Monoclinic Ag6AsPTe8 from first principles

This crystal was modelled from Ag3PSe4 (Pmn21) by replacing 50% of the P by As in an ordered pattern, then replacing Se by Te.

How was it computed?
We optimised the atoms and lattice with plane-wave r2SCAN in VASP, keeping the symmetry. For comparison we relaxed it with PBEsol (VASP) and the machine-learned potential PET-OMAD-S.

Computing times, on virtual CPUs of a shared Intel Xeon server
Method | k-points | One run
r2SCAN (VASP) | 4×4×5 | not given
r2SCAN (GPAW) | 4×4×5 | 24 min on 8 CPUs
PBEsol (VASP) | 4×4×5 | not given
MS0 (VASP) | 4×4×5 | not given
PET-OMAD-S | n/a | under 1 s on 1 CPU
One run is the wall time to compute the 16-atom cell from scratch, at fixed geometry with those k-points, plus any analysis of its bands, orbitals and charges, which differs between methods.

The formation energy's elemental references include orthorhombic P. The density of states is a broadened average over interpolated bands, and can be 20% or more from the value at the Fermi level itself.

Where are the atoms?
The crystal is monoclinic, Pm (No. 6), with a = 7.323 Å, b = 8.803 Å, c = 7.659 Å, β = 90.0°. Its sites are As 1a (0.533, 0, 0.825); P 1b (0.029, 1/2, 0.176); Te 1a (0.400, 0, 0.140), 1b (0.899, 1/2, 0.876), 1a (0.890, 0, 0.808), 1b (0.371, 1/2, 0.188), 2c (0.421, 0.243, 0.657), 2c (0.921, 0.268, 0.337); Ag 1a (0.015, 0, 0.150), 1b (0.513, 1/2, 0.852), 2c (0.548, 0.243, 0.313), 2c (0.047, 0.265, 0.685).

What does the calculation predict?
Method | Formation energy (eV/atom) | Volume per atom (Å³) | Bulk modulus (GPa) | Density of states within 0.4 eV of E_F (states/eV per atom)
r2SCAN | −0.010 | 30.86 | n/a | 0.21
PBEsol | 0.066 | 29.73 | n/a | 0.30
PET-OMAD-S | 0.082 | 29.91 | 41 | n/a

It has no band gap in r2SCAN, and the states at the Fermi level are mainly Te p and Ag d.

What is known of its stability?
At 0 K, PET-OMAD-S finds no imaginary vibration at the zone centre.